SnHfO3 (P4mm)

This crystal was built from PbTiO3 (Pm-3m) by replacing Pb by Sr, then replacing Ti by Hf, then relaxing it anew from a structure of space group P4mm, then replacing Sr by Sn.

How was it computed?
We optimised the atoms and lattice with plane-wave PBEsol in VASP, keeping the symmetry. We then ran the hybrid HSE06@PBE (GPAW) on the result. For comparison we relaxed it with the machine-learned potential MACE-MPA-0 and SCAN (VASP).

Computing times, on virtual CPUs of a shared Intel Xeon server
Method | k-points | One run
PBEsol (VASP) | 6×6×6 | not given
SCAN (VASP) | 6×6×6 | not given
HSE06@PBE (GPAW) | 3×3×3 | 33 s on 2 CPUs
MACE-MPA-0 | n/a | under 1 s on 1 CPU
One run is the wall time to compute the 5-atom cell from scratch, at fixed geometry with those k-points, plus any analysis of its bands, orbitals and charges, which differs between methods.

A machine-learned potential finds that this structure, once disturbed, distorts and gains at least 35 meV per atom.

Where are the atoms?
The crystal is tetragonal (P4mm). Its primitive cell in fractional coordinates:
a, b, c = 4.059, 4.059, 4.206 Å; α, β, γ = 90°, 90°, 90°
O 0 0.5 0.475
O 0.5 0 0.475
O 0.5 0.5 0.0278
Hf 0.5 0.5 0.5639
Sn 0 0 0.1484

Hf has 6 O at 1.95 to 2.25 Å; Sn has 4 O at 2.45 Å.

What does the calculation predict?
Property | PBEsol | HSE06@PBE | MACE-MPA-0 | SCAN
Band gap (eV) | 1.32 | 2.23 | n/a | 1.65
Formation energy (eV/atom) | −2.600 | n/a | −2.669 | −2.743
Volume per atom (Å³) | 13.86 | n/a | 14.67 | 13.85
Harmonic-mean electron mass (m_e) | 0.323 | n/a | n/a | 0.327
Harmonic-mean hole mass (m_e) | 0.50 | n/a | n/a | 0.52
Long-wavelength refractive index | 2.53 | n/a | n/a | n/a

In PBEsol the gap is indirect; the valence edge is mainly O p and Sn s; the conduction edge is mainly Sn p.

What is known of its stability?
At 0 K, PBEsol finds it unstable, with imaginary vibration at the zone centre (down to 116i cm⁻¹).